Relaxed structures: Rh2PdSi2

Films of Rh2PdSi2 were cut with (100) or (101) faces. Each has the bulk's composition, and bare surfaces. Indices refer to the conventional cell of the ordered crystal (P4/mbm). The in-plane lattice was held at the bulk's, and all atoms relaxed.

The (100) surface of Rh2PdSi2 (P4/mbm), 13.8 Å film, relaxed in r2SCAN:
20
Lattice="6.9251 0 0 0 2.784 0 0 0 25.4533" pbc="T T F"
Rh 6.035 0 6.507
Si 1.074 1.392 6.579
Pd 3.291 1.392 7.6
Si 5.8 1.392 8.431
Rh 0.943 0 8.64
Si 2.434 1.392 9.94
Rh 4.504 0 9.955
Pd 0.01 1.392 11.084
Rh 2.509 0 11.966
Si 4.564 1.392 12.038
Si 1.101 1.392 13.416
Rh 5.971 0 13.487
Pd 3.472 1.392 14.369
Rh 1.042 0 15.498
Si 5.896 1.392 15.513
Rh 4.405 0 16.814
Si 2.338 1.392 17.022
Pd 6.753 1.392 17.854
Rh 2.572 0 18.946
Si 4.537 1.392 18.875

The (100) surface of Rh2PdSi2 (P4/mbm), 13.8 Å film, relaxed in PBEsol:
20
Lattice="6.898 0 0 0 2.777 0 0 0 25.4533" pbc="T T F"
Rh 5.995 0 6.537
Si 1.074 1.389 6.589
Pd 3.293 1.389 7.625
Si 5.774 1.389 8.457
Rh 0.943 0 8.652
Si 2.42 1.389 9.949
Rh 4.488 0 9.974
Pd 0.011 1.389 11.075
Rh 2.496 0 11.974
Si 4.547 1.389 12.046
Si 1.098 1.389 13.407
Rh 5.945 0 13.479
Pd 3.46 1.389 14.379
Rh 1.039 0 15.479
Si 5.869 1.389 15.505
Rh 4.392 0 16.801
Si 2.325 1.389 16.997
Pd 6.742 1.389 17.828
Rh 2.546 0 18.916
Si 4.523 1.389 18.864

The (101) surface of Rh2PdSi2 (P4/mbm), 10.3 Å film, relaxed in r2SCAN:
40
Lattice="6.9251 0 0 0 7.4637 0 0 0 22.803" pbc="T T F"
Rh 5.878 2.222 6.693
Si 2.263 5.93 6.67
Pd 0.121 7.06 7.018
Si 4.617 0.407 7.359
Rh 0.987 4.157 7.369
Si 1.054 1.763 7.674
Rh 4.41 5.518 7.751
Pd 3.376 2.7 8.1
Rh 2.503 0.001 8.464
Si 5.852 3.713 8.482
Si 2.439 4.914 9.054
Rh 5.926 1.249 9.224
Pd 6.918 5.922 9.526
Si 4.539 6.858 9.836
Rh 0.977 3.103 9.868
Si 1.077 0.704 10.344
Rh 4.482 4.453 10.365
Pd 3.455 1.66 10.73
Rh 2.488 6.33 11.041
Si 5.887 2.64 11.181
Si 2.424 3.871 11.622
Rh 5.95 0.181 11.763
Pd 6.918 4.851 12.073
Rh 1.02 2.058 12.439
Si 4.54 5.808 12.459
Rh 4.44 3.408 12.935
Si 1.076 7.117 12.967
Pd 3.455 0.589 13.277
Rh 2.464 5.262 13.579
Si 5.902 1.598 13.749
Si 2.39 2.798 14.321
Rh 5.966 6.51 14.339
Pd 6.839 3.811 14.703
Rh 0.948 0.993 15.052
Si 4.517 4.749 15.129
Rh 4.45 2.355 15.434
Si 1.154 6.104 15.444
Pd 3.584 6.915 15.785
Si 5.726 0.581 16.133
Rh 2.415 4.289 16.11

The (101) surface of Rh2PdSi2 (P4/mbm), 10.3 Å film, relaxed in PBEsol:
40
Lattice="6.898 0 0 0 7.436 0 0 0 22.803" pbc="T T F"
Rh 5.861 2.227 6.701
Si 2.253 5.923 6.67
Pd 0.1 7.02 7.072
Si 4.595 0.418 7.347
Rh 0.975 4.156 7.377
Si 1.062 1.761 7.665
Rh 4.401 5.503 7.757
Pd 3.373 2.699 8.127
Rh 2.498 0.005 8.48
Si 5.821 3.704 8.495
Si 2.426 4.9 9.06
Rh 5.897 1.248 9.224
Pd 0.004 5.891 9.551
Si 4.525 6.836 9.841
Rh 0.975 3.093 9.865
Si 1.072 0.698 10.337
Rh 4.463 4.441 10.373
Pd 3.446 1.662 10.729
Rh 2.478 6.31 11.051
Si 5.858 2.632 11.181
Si 2.409 3.855 11.622
Rh 5.927 0.177 11.752
Pd 6.895 4.825 12.074
Rh 1.014 2.046 12.43
Si 4.521 5.789 12.466
Rh 4.424 3.394 12.938
Si 1.076 7.087 12.962
Pd 3.453 0.596 13.253
Rh 2.448 5.24 13.579
Si 5.875 1.587 13.743
Si 2.372 2.783 14.308
Rh 5.947 6.482 14.323
Pd 6.822 3.788 14.676
Rh 0.951 0.984 15.046
Si 4.511 4.726 15.138
Rh 4.424 2.331 15.426
Si 1.146 6.069 15.456
Pd 3.549 6.903 15.731
Si 5.702 0.564 16.133
Rh 2.412 4.26 16.102
